Relaxed structures: YIn2Ga2N5

In YIn2Ga2N5, every N atom was replaced by P, As or Sb. Each began in the structure of YIn2Ga2N5, and the atoms and the lattice relaxed within its symmetry.

YIn2Ga2P5 (Immm), unstable to distortion according to a learned potential, relaxed in PBEsol (VASP):
{"group": "Immm", "cell": {"a": 3.741, "b": 5.473, "c": 18.888}, "sites": [["Ga", "4i", 0, 0, 0.2019], ["In", "4i", 0, 0, 0.3968], ["P", "2d", 0, 0.5, 0], ["P", "4j", 0, 0.5, 0.207], ["P", "4j", 0, 0.5, 0.3879], ["Y", "2a", 0, 0, 0]]}

YIn2Ga2As5 (Immm), unstable to distortion according to a learned potential, relaxed in PBEsol (VASP):
{"group": "Immm", "cell": {"a": 3.883, "b": 5.641, "c": 19.652}, "sites": [["As", "2d", 0, 0.5, 0], ["As", "4j", 0, 0.5, 0.2067], ["As", "4j", 0, 0.5, 0.3889], ["Ga", "4i", 0, 0, 0.2016], ["In", "4i", 0, 0, 0.3974], ["Y", "2a", 0, 0, 0]]}

YIn2Ga2Sb5 (Immm), unstable to distortion according to a learned potential, relaxed in PBEsol (VASP):
{"group": "Immm", "cell": {"a": 4.127, "b": 6.015, "c": 21.253}, "sites": [["Ga", "4i", 0, 0, 0.2026], ["In", "4i", 0, 0, 0.3985], ["Sb", "2d", 0, 0.5, 0], ["Sb", "4j", 0, 0.5, 0.2048], ["Sb", "4j", 0, 0.5, 0.3888], ["Y", "2a", 0, 0, 0]]}
